Relaxed structures: HoAgTe2

Films of HoAgTe2 with (100) faces were cut to different thicknesses. Each has the bulk's composition, and bare surfaces. The in-plane lattice was held at the bulk's, and all atoms relaxed.

HoAgTe2 (P-421m), spin-polarized, relaxed in r2SCAN:
{"group": "P-42_1m", "cell": {"a": 7.16, "c": 4.649}, "sites": [["Ag", "2a", 0, 0, 0], ["Ho", "2c", 0, 0.5, 0.786], ["Te", "4e", 0.2014, 0.7014, 0.2769]]}

The (100) surface of HoAgTe2 (P-421m), 3.5 Å film, spin-polarized, relaxed in PBEsol:
4
Lattice="6.9637 0 0 0 4.6733 0 0 0 15.8017" pbc="T T F"
Te 5.635 1.024 6.451
Ag 3.482 1.024 7.901
Ho 0 3.361 7.901
Te 1.329 1.024 9.351

The (100) surface of HoAgTe2 (P-421m), 3.5 Å film, spin-polarized, relaxed in r2SCAN:
4
Lattice="7.1595 0 0 0 4.6498 0 0 0 15.8017" pbc="T T F"
Te 5.775 1.019 6.454
Ag 3.58 1.019 7.901
Ho 0 3.344 7.901
Te 1.385 1.019 9.347
